Tetragonal HfScCu from first principles

This crystal was derived from HfTiCu (P4/mmm) by replacing Ti by Sc.

How was it computed?
The DFT code relaxed the cell in r2SCAN, with the DFT code's soft PAW datasets, plane waves to 500 eV, Gaussian smearing of 0.1 eV. A copy was also relaxed with the hybrid HSE06.

Computing times, on virtual CPUs of a shared AMD EPYC server
Method | k-points | One run
r2SCAN | 12×12×4 | 55 s on 1 CPU
r2SCAN+rVV10 | 12×12×4 | 51 s on 1 CPU
HSE06 | 10×10×3 | 45 s on 6 CPUs
HSE12+SOC | 10×10×3 | 2.1 min on 16 CPUs
One run is the wall time to compute the 6-atom cell from scratch, at fixed geometry with those k-points, plus any analysis of its bands, orbitals and charges, which differs between methods.

The plasma energy is the unscreened one, from the bands' slopes on the Fermi surface, which was sampled on a fine grid of its own, and not on the k-mesh. It is not the plasmon's energy, which is shifted by transitions between bands. Among metals that have been measured, Drude fits to optical data mostly come within 10% of such values for simple and noble metals. They are up to about 40% lower for transition metals and their compounds, and lower still for strongly correlated ones. The mean over directions is a root mean square. Spin-orbit coupling can matter with Hf: in tests on metals with 5d elements, it lowered the plasma energy by 5% typically and 17% at most. The product ρλ of resistivity and mean free path follows from the Fermi surface alone, which was sampled on a fine grid of its own, and not on the k-mesh. It assumes one mean free path λ for all electrons, and gives neither ρ nor λ by itself. The smaller it is, the less resistivity a thin film's or wire's surfaces add. As a guide to real films it is rough: among metals that have been measured, fits to resistivity against thickness match it for some, and are larger for most, at times tenfold. The mean over directions is a harmonic one, and can be far from the value in any one direction: here the values in the basal plane and along c differ by a factor of up to 1.9. Spin-orbit coupling can matter with Hf: in tests on W and Pt, it raised ρλ by 10 to 25%. HSE06 tends to make a metal's bands too wide and its moments too large, so a GGA is often nearer to measurement.

Where are the atoms?
data_HfScCu
_symmetry_space_group_name_H-M 'P4/mmm'
_symmetry_Int_Tables_number 123
_cell_length_a 3.165
_cell_length_b 3.165
_cell_length_c 11.325
_cell_angle_alpha 90
_cell_angle_beta 90
_cell_angle_gamma 90
loop_
_atom_site_label
_atom_site_fract_x
_atom_site_fract_y
_atom_site_fract_z
Sc1 0.5 0.5 0.1516
Cu1 0 0 0
Cu2 0.5 0.5 0.5
Hf1 0 0 0.3496

What does the calculation predict?
Property | Method and value
Formation energy (eV/atom) | r2SCAN gives −0.080, HSE06 gives −0.061
Volume per atom (Å³) | r2SCAN gives 18.91, HSE06 gives 19.37
Drude plasma energy (mean over directions), in eV | r2SCAN gives 3.54
Resistivity times mean free path, ρλ (mean over directions), in 10⁻¹⁶ Ω m² | r2SCAN gives 10.0

It has no band gap in r2SCAN, and the states at the Fermi level are mainly Hf d and Sc d. It has none in HSE06 or HSE12+SOC either.

What is known of its stability?
At 0 K, r2SCAN finds an imaginary vibration in a supercell of 192 atoms, which may only come from too few k-points, though PBEsol in a DFT program finds no imaginary vibration in a supercell of 192 atoms.